Relaxed structures: Hf2PtSe3Te3

In a sheet of Hf2PtSe3Te3, one Se atom in 9 (site 2 of 3) was replaced by S or Br. All runs used one cell of 27 atoms, in which the atoms and the in-plane lattice relaxed.

A sheet of Hf2PtSe3Te3, relaxed in r2SCAN:
27
Lattice="8.511 7.6408 0 -10.7914 3.79 0 0 0 16.4645" pbc="T T F"
Te -8.679 4.211 6.492
Te 1.353 4.232 6.492
Te 0.593 8.042 6.492
Te -4.827 2.999 6.791
Te -5.587 6.809 6.791
Te 4.444 6.829 6.791
Se -1.484 1.685 6.872
Se -2.244 5.495 6.872
Se -3.004 9.305 6.872
Pt -3.504 1.282 8.384
Hf 2.765 2.533 8.354
Hf -0.879 3.786 8.373
Pt -4.264 5.092 8.384
Hf 2.005 6.343 8.354
Hf -1.639 7.597 8.373
Hf 8.392 7.617 8.373
Pt -5.024 8.902 8.384
Hf 1.245 10.153 8.354
Se -6.416 4.663 9.702
Se 3.615 4.683 9.702
Se 2.855 8.493 9.702
Se 0.693 2.119 9.871
Se -0.067 5.929 9.871
Se -0.827 9.74 9.871
Te -3.052 3.353 10.11
Te -3.812 7.163 10.11
Te 6.219 7.184 10.11

S substituting for Se (site 2 of 3) in a sheet of Hf2PtSe3Te3, 1 in 9, relaxed in r2SCAN:
27
Lattice="8.4805 7.6205 0 -10.7554 3.783 0 0 0 16.4645" pbc="T T F"
Te -8.659 4.201 6.468
Te 1.33 4.225 6.472
Te 0.575 8.012 6.472
Te -4.794 3.015 6.796
Te -5.545 6.779 6.796
Te 4.434 6.813 6.784
Se -1.475 1.693 6.861
Se -2.988 9.274 6.861
S -2.227 5.484 7.031
Hf 2.734 2.531 8.328
Hf 1.992 6.326 8.341
Hf 1.221 10.116 8.328
Pt -3.486 1.283 8.382
Hf -0.915 3.807 8.358
Pt -4.212 5.088 8.41
Hf -1.659 7.537 8.358
Hf 8.355 7.595 8.371
Pt -5.002 8.881 8.382
Se -6.375 4.657 9.664
Se 3.597 4.667 9.689
Se 2.837 8.474 9.689
Se 0.69 2.115 9.863
Se -0.06 5.917 9.88
Se -0.826 9.715 9.863
Te -3.032 3.328 10.141
Te -3.798 7.166 10.141
Te 6.194 7.164 10.115

S substituting for Se (site 2 of 3) in a sheet of Hf2PtSe3Te3, 1 in 9, relaxed in PBEsol:
27
Lattice="8.2127 7.4817 0 -10.4549 3.7576 0 0 0 16.4645" pbc="T T F"
Te -8.406 4.166 6.432
Te 1.284 4.16 6.438
Te 0.54 7.891 6.438
Se -1.374 1.682 6.768
Te -4.638 2.986 6.836
Te -5.38 6.702 6.836
Te 4.313 6.704 6.83
Se -2.866 9.158 6.768
S -2.127 5.419 6.942
Hf 2.574 2.466 8.322
Hf 1.832 6.209 8.333
Hf 1.081 9.949 8.322
Pt -3.285 1.294 8.397
Hf -0.984 3.729 8.355
Pt -4.015 5.042 8.424
Hf -1.72 7.418 8.355
Hf 7.997 7.439 8.365
Pt -4.779 8.784 8.397
Se -6.191 4.608 9.638
Se 3.505 4.592 9.649
Se 2.757 8.343 9.649
Se 0.613 2.071 9.897
Se -0.128 5.818 9.916
Se -0.882 9.561 9.897
Te -2.952 3.291 10.219
Te 5.999 7.04 10.2
Te -3.705 7.067 10.219

Br substituting for Se (site 2 of 3) in a sheet of Hf2PtSe3Te3, 1 in 9, relaxed in r2SCAN:
27
Lattice="8.5395 7.5775 0 -10.7934 3.7207 0 0 0 16.4645" pbc="T T F"
Te 1.546 4.14 6.524
Te 0.762 8.069 6.524
Te -8.614 4.155 6.571
Br -1.933 5.488 6.611
Te 4.436 6.759 6.634
Se -1.531 1.664 6.839
Te -4.896 3.012 6.758
Te -5.619 6.638 6.758
Se -3.03 9.174 6.839
Pt -3.568 1.246 8.315
Hf -0.634 3.747 8.266
Hf -1.401 7.595 8.266
Hf 8.449 7.559 8.34
Pt -5.071 8.778 8.315
Hf 2.225 6.318 8.364
Hf -7.092 2.62 8.532
Hf -7.798 6.157 8.532
Pt -5.037 4.869 8.624
Se 3.677 4.657 9.832
Se -0.001 5.874 9.776
Se 2.929 8.409 9.832
Se 0.613 2.114 9.865
Te -3.111 3.435 9.853
Te -3.808 6.932 9.853
Se -0.877 9.581 9.865
Te 6.231 7.117 10.029
Se -6.943 4.489 10.328

Br substituting for Se (site 2 of 3) in a sheet of Hf2PtSe3Te3, 1 in 9, relaxed in PBEsol:
27
Lattice="8.2886 7.4415 0 -10.5095 3.6913 0 0 0 16.4645" pbc="T T F"
Te 1.559 4.081 6.494
Te 4.327 6.651 6.535
Te 0.784 7.962 6.494
Te -8.408 4.111 6.569
Br -1.908 5.407 6.628
Se -1.494 1.684 6.768
Te -4.782 2.994 6.788
Te -5.488 6.533 6.788
Se -2.954 9.005 6.768
Hf -0.557 3.724 8.25
Pt 5.552 5.004 8.3
Hf 8.063 7.397 8.293
Hf -1.307 7.481 8.25
Pt 4.826 8.642 8.3
Hf 2.279 6.243 8.363
Hf -6.963 2.602 8.56
Hf -7.653 6.058 8.56
Pt -4.959 4.799 8.676
Te -3.013 3.378 9.837
Se 0.032 5.794 9.784
Te -3.707 6.857 9.837
Se 0.527 2.045 9.883
Se 3.582 4.562 9.879
Se 2.837 8.295 9.879
Se -0.95 9.446 9.883
Te 6.012 6.987 10.095
Se -6.822 4.427 10.382
